Computed properties of HfNbSnS6 (R3)

HfNbSnS6 was modelled from HfTiSnS6 (R3; itself made from SnS2 by substitution) by replacing Ti by Nb.

r2SCAN+D3(BJ): meta-GGA DFT (our DFT code), gave the structure
HSE06+D3(BJ): hybrid DFT (VASP), at the r2SCAN+D3(BJ) geometry
rVV10: plane-wave DFT (our DFT code), relaxed for itself

Computing times, on virtual CPUs of a shared AMD EPYC server
Method | k-points | One run
r2SCAN+D3(BJ) (our DFT code) | 6×6×6 | 1.8 min on 1 CPU
rVV10 (our DFT code) | 6×6×6 | 62 s on 1 CPU
r2SCAN (VASP) | 6×6×6 | not given
HSE06+D3(BJ) (VASP) | 6×6×6 | not given
HSE06+D3(BJ) (our DFT code) | 6×6×6 | 1.8 min on 6 CPUs
One run is the wall time to compute the 9-atom cell from scratch, at fixed geometry with those k-points, plus any analysis of its bands, orbitals and charges, which differs between methods. HSE06+D3(BJ) (VASP) takes its exact exchange from every second k-point along each axis.

The formation energy's elemental references include the S8 molecule. HSE06+D3(BJ) tends to make a metal's bands too wide and its moments too large, so a GGA is often nearer to measurement. The density of states is a broadened average over interpolated bands, and can be 20% or more from the value at the Fermi level itself.

The crystal is trigonal (R3). Its primitive cell in extended XYZ format, in Å:
9
Lattice="3.1528 1.8203 5.7927 -3.1528 1.8203 5.7927 0 -3.6405 5.7927" pbc="T T T"
S -1.038 -1.927 7.219
S 1.098 -1.783 10.161
S 2.187 0.065 7.219
S -2.093 -0.059 10.161
S -1.15 1.862 7.219
S 0.995 1.843 10.161
Nb 0 0 17.24
Sn 0 0 5.86
Hf 0 0 11.651

At 0 K, r2SCAN+D3(BJ) finds no imaginary vibration at the zone centre.

Property | Method and value
Formation energy (eV/atom) | r2SCAN+D3(BJ) gives −1.179, rVV10 gives −1.068
Volume per atom (Å³) | r2SCAN+D3(BJ) gives 22.16, rVV10 gives 22.86
Density of states at E_F (states/eV per atom) | r2SCAN+D3(BJ) gives 0.23, HSE06+D3(BJ) gives 0.15, rVV10 gives 0.25
Highest phonon at Γ (cm⁻¹) | r2SCAN+D3(BJ) gives 347, rVV10 gives 338

It has no band gap in r2SCAN+D3(BJ), and the states at the Fermi level are mainly Nb d and S p. It has none in HSE06+D3(BJ) either. Local-orbital vdW-DF2 in the program SIESTA disagrees on the volume per atom, giving 25.09 Å³.